Relaxed structures: CuScF2Cl2

In CuScF2Cl2, every Cl atom was replaced by Br or I. Each began in the structure of CuScF2Cl2, and the atoms and the lattice relaxed within its symmetry.

CuScF2Br2 (P4mm), held on the lattice of CuScF2Cl2, relaxed in PBE+D3(BJ) (VASP):
{"group": "P4mm", "cell": {"a": 3.536, "c": 7.953}, "sites": [["Br", "1a", 0, 0, 0.2922], ["Br", "1b", 0.5, 0.5, 0.6381], ["Cu", "1b", 0.5, 0.5, 0.313], ["F", "2c", 0, 0.5, 0.9566], ["Sc", "1a", 0, 0, 0.8435]]}
